Relaxed structures: Zr4CoAu

One point defect at a time was put into Zr4CoAu: Zr-on-Co antisite; Co-on-Au antisite. The perfect cell has 24 atoms. Its lattice was held, and the atoms relaxed.

A neutral Zr-on-Co antisite in Zr4CoAu (I422), 24-atom cell, relaxed in PBE (VASP):
{"group": "I422", "cell": {"a": 9.436, "c": 10.686}, "sites": [["Au", "4c", 0, 0.5, 0], ["Au", "4e", 0, 0, 0.2564], ["Co", "2b", 0, 0, 0.5], ["Co", "4d", 0, 0.5, 0.25], ["Zr", "2a", 0, 0, 0], ["Zr", "16k", 0.0915, 0.2471, 0.6227], ["Zr", "16k", 0.0922, 0.2628, 0.1332]]}

A neutral Co-on-Au antisite in Zr4CoAu (I422), 24-atom cell, relaxed in PBE (VASP):
{"group": "I422", "cell": {"a": 9.436, "c": 10.686}, "sites": [["Au", "2b", 0, 0, 0.5], ["Au", "4d", 0, 0.5, 0.25], ["Co", "2a", 0, 0, 0], ["Co", "4c", 0, 0.5, 0], ["Co", "4e", 0, 0, 0.2469], ["Zr", "16k", 0.0831, 0.2374, 0.8761], ["Zr", "16k", 0.0933, 0.2542, 0.3779]]}
